Relaxed structures: ScAgSnS4

In ScAgSnS4, a fraction x of the Ag atoms was replaced by Au. Every composition used one cell of 14 atoms with 2 of these sites, and the atoms and the lattice relaxed.

ScAgSnS4 (Imma), relaxed in PBEsol (our DFT code):
{"group": "Imma", "cell": {"a": 7.472, "b": 7.586, "c": 10.684}, "sites": [["Ag", "4e", 0, 0.25, 0.6351], ["S", "8h", 0, 0.0196, 0.2396], ["S", "8i", 0.2359, 0.25, 0.0064], ["Sc", "4c", 0.25, 0.25, 0.25], ["Sn", "4a", 0, 0, 0]]}

ScAgSnS4 (Imma), relaxed in SOGGA11 (VASP):
{"group": "Imma", "cell": {"a": 7.713, "b": 7.755, "c": 10.978}, "sites": [["Ag", "4e", 0, 0.25, 0.3831], ["S", "8h", 0, 0.0218, 0.7572], ["S", "8i", 0.2277, 0.25, 0.9844], ["Sc", "4a", 0, 0, 0], ["Sn", "4d", 0.25, 0.25, 0.75]]}

ScAgSnS4 (Imma), relaxed in TPSSh (VASP):
{"group": "Imma", "cell": {"a": 7.591, "b": 7.65, "c": 10.808}, "sites": [["Ag", "4e", 0, 0.25, 0.6344], ["S", "8h", 0, 0.0209, 0.2368], ["S", "8i", 0.2314, 0.25, 0.0067], ["Sc", "4c", 0.25, 0.25, 0.25], ["Sn", "4a", 0, 0, 0]]}

Sc2AgAuSn2S8 (Imm2), relaxed in SOGGA11 (VASP):
{"group": "Imm2", "cell": {"a": 7.685, "b": 7.706, "c": 10.889}, "sites": [["Ag", "2b", 0, 0.5, 0.3828], ["Au", "2a", 0, 0, 0.6141], ["S", "4c", 0.2283, 0, 0.0146], ["S", "4c", 0.2304, 0.5, 0.9876], ["S", "4d", 0, 0.2287, 0.2438], ["S", "4d", 0, 0.2671, 0.7548], ["Sc", "4d", 0, 0.2487, 0.0005], ["Sn", "4c", 0.2499, 0.5, 0.7502]]}

Sc2AgAuSn2S8 (Imm2), relaxed in r2SCAN (our DFT code):
{"group": "Imm2", "cell": {"a": 7.555, "b": 7.625, "c": 10.743}, "sites": [["Ag", "2b", 0, 0.5, 0.3658], ["Au", "2a", 0, 0, 0.6368], ["S", "4c", 0.2326, 0, 0.0061], ["S", "4c", 0.2351, 0.5, 0.9943], ["S", "4d", 0, 0.2298, 0.2379], ["S", "4d", 0, 0.2692, 0.7609], ["Sc", "4c", 0.2485, 0, 0.2493], ["Sn", "4d", 0, 0.2498, 0.0002]]}

Sc2AgAuSn2S8 (Imm2), relaxed in HSE06 (our DFT code):
{"group": "Imm2", "cell": {"a": 7.554, "b": 7.598, "c": 10.776}, "sites": [["Ag", "2b", 0, 0.5, 0.3671], ["Au", "2a", 0, 0, 0.638], ["S", "4c", 0.23, 0, 0.0067], ["S", "4c", 0.2336, 0.5, 0.9937], ["S", "4d", 0, 0.2303, 0.2353], ["S", "4d", 0, 0.2698, 0.7627], ["Sc", "4c", 0.2492, 0, 0.2493], ["Sn", "4d", 0, 0.2507, 0.9997]]}

Sc2AgAuSn2S8 (Imm2), relaxed in TPSSh (VASP):
{"group": "Imm2", "cell": {"a": 7.565, "b": 7.625, "c": 10.797}, "sites": [["Ag", "2b", 0, 0.5, 0.367], ["Au", "2a", 0, 0, 0.637], ["S", "4c", 0.2315, 0, 0.0069], ["S", "4c", 0.2347, 0.5, 0.9934], ["S", "4d", 0, 0.2307, 0.2363], ["S", "4d", 0, 0.2693, 0.7622], ["Sc", "4c", 0.249, 0, 0.2493], ["Sn", "4d", 0, 0.2505, 0.9999]]}

ScAuSnS4 (Imma), relaxed in r2SCAN (our DFT code):
{"group": "Imma", "cell": {"a": 7.533, "b": 7.615, "c": 10.715}, "sites": [["Au", "4e", 0, 0.25, 0.636], ["S", "8h", 0, 0.0189, 0.2395], ["S", "8i", 0.2352, 0.25, 0.0053], ["Sc", "4c", 0.25, 0.25, 0.25], ["Sn", "4a", 0, 0, 0]]}

ScAuSnS4 (Imma), relaxed in TPSSh (VASP):
{"group": "Imma", "cell": {"a": 7.565, "b": 7.627, "c": 10.722}, "sites": [["Au", "4e", 0, 0.25, 0.367], ["S", "8h", 0, 0.0183, 0.7618], ["S", "8i", 0.2331, 0.25, 0.9942], ["Sc", "4d", 0.25, 0.25, 0.75], ["Sn", "4a", 0, 0, 0]]}
